Relaxed structures: Ti3Ta3Al2C4

One point defect at a time was put into Ti3Ta3Al2C4: C vacancy (site 1 of 2); Ti vacancy (3-fold site); Ti interstitial. The perfect cell has 48 atoms. Its lattice was held, and the atoms relaxed.

A neutral C vacancy (site 1 of 2) in Ti3Ta3Al2C4 (P-3m1), 48-atom cell, relaxed in PBEsol:
{"group": "P3m1", "cell": {"a": 6.154, "c": 18.613}, "sites": [["Al", "1c", "2/3", "1/3", 0.2506], ["Al", "1c", "2/3", "1/3", 0.7489], ["Al", "3d", 0.1663, 0.3325, 0.2517], ["Al", "3d", 0.1666, 0.3333, 0.7485], ["C", "1a", 0, 0, 0.0678], ["C", "1b", "1/3", "2/3", 0.5702], ["C", "1b", "1/3", "2/3", 0.9324], ["C", "3d", 0, 0.5, 0.0678], ["C", "3d", 0.0014, 0.5007, 0.4287], ["C", "3d", 0.3326, 0.1663, 0.5712], ["C", "3d", 0.3334, 0.1667, 0.9323], ["Ta", "1a", 0, 0, 0.8686], ["Ta", "1b", "1/3", "2/3", 0.1312], ["Ta", "1c", "2/3", "1/3", 0.4993], ["Ta", "3d", 0, 0.5, 0.8688], ["Ta", "3d", 0.1699, 0.3398, 0.5016], ["Ta", "3d", 0.3333, 0.1666, 0.1315], ["Ti", "1a", 0, 0, 0.6292], ["Ti", "1b", "1/3", "2/3", 0.3707], ["Ti", "1c", "2/3", "1/3", 0.0002], ["Ti", "3d", 0.1667, 0.3333, 0.0001], ["Ti", "3d", 0.3415, 0.1708, 0.3686], ["Ti", "3d", 0.5009, 0.0018, 0.6301]]}

A neutral Ti vacancy (3-fold site) in Ti3Ta3Al2C4 (P-3m1), 48-atom cell, relaxed in PBEsol:
{"group": "P3m1", "cell": {"a": 6.154, "c": 18.613}, "sites": [["Al", "1b", "1/3", "2/3", 0.2521], ["Al", "1b", "1/3", "2/3", 0.748], ["Al", "3d", 0.3241, 0.1621, 0.253], ["Al", "3d", 0.3345, 0.1672, 0.7479], ["C", "1a", 0, 0, 0.5699], ["C", "1a", 0, 0, 0.9321], ["C", "1c", "2/3", "1/3", 0.0677], ["C", "1c", "2/3", "1/3", 0.4278], ["C", "3d", 0.0001, 0.5001, 0.9322], ["C", "3d", 0.1669, 0.3338, 0.0681], ["C", "3d", 0.1691, 0.3383, 0.4294], ["C", "3d", 0.5, 0.0001, 0.5708], ["Ta", "1a", 0, 0, 0.1308], ["Ta", "1b", "1/3", "2/3", 0.5018], ["Ta", "1c", "2/3", "1/3", 0.8684], ["Ta", "3d", 0.1667, 0.3334, 0.8685], ["Ta", "3d", 0.3287, 0.1643, 0.4981], ["Ta", "3d", 0.5004, 0.0008, 0.1315], ["Ti", "1b", "1/3", "2/3", 0], ["Ti", "1c", "2/3", "1/3", 0.6285], ["Ti", "3d", 0.0045, 0.5022, 0.3722], ["Ti", "3d", 0.1658, 0.3315, 0.6293], ["Ti", "3d", 0.3337, 0.1669, 0.9998]]}

A neutral Ti interstitial in Ti3Ta3Al2C4 (P-3m1), 48-atom cell, relaxed in PBEsol:
49
Lattice="3.0769 -5.3293 0 3.0769 5.3293 0 0 0 18.6128" pbc="T T T"
Ti 4.547 -2.654 0.003
Ti 3.02 0.018 0.006
Ti 6.1 0.03 0.003
Ti 4.572 2.678 0.001
C 4.527 -0.88 1.245
C 3.037 1.783 1.241
C 3.026 -3.535 1.269
C 1.494 -0.847 1.255
Ta 3.013 3.575 2.358
Ta 2.98 -1.771 2.483
Ta 1.514 0.929 2.482
Ta 4.562 0.885 2.473
Al 3.023 -3.584 4.736
Al 4.688 -1.817 4.707
Al 0.666 -0.538 4.722
Al 3.071 0.003 4.705
Ti 3.764 2.355 4.708
Ti 2.981 -1.769 6.912
Ti 1.534 0.938 6.922
Ti 4.591 0.882 6.92
Ti 3.037 3.591 7.018
C 3.045 -3.528 8.028
C 4.555 -0.878 8.038
C 1.509 -0.844 8.047
C 3.055 1.797 8.036
Ta 4.572 -2.646 9.356
Ta 3.039 0.027 9.35
Ta 6.114 0.029 9.355
Ta 4.58 2.685 9.358
C 3.037 -1.753 10.682
C 1.496 0.909 10.684
C 4.575 0.912 10.685
C 3.037 3.576 10.683
Ti 3.036 -3.53 11.766
Ti 1.497 -0.865 11.764
Ti 4.573 -0.865 11.762
Ti 3.034 1.798 11.763
Al 4.569 -2.645 13.953
Al 3.028 0.021 13.954
Al 6.106 0.019 13.954
Al 4.565 2.686 13.954
Ta 3.025 -3.534 16.173
Ta 1.486 -0.869 16.176
Ta 4.563 -0.869 16.179
Ta 3.024 1.795 16.18
C 3.022 -1.758 17.356
C 1.482 0.905 17.358
C 4.563 0.906 17.359
C 3.023 3.573 17.355
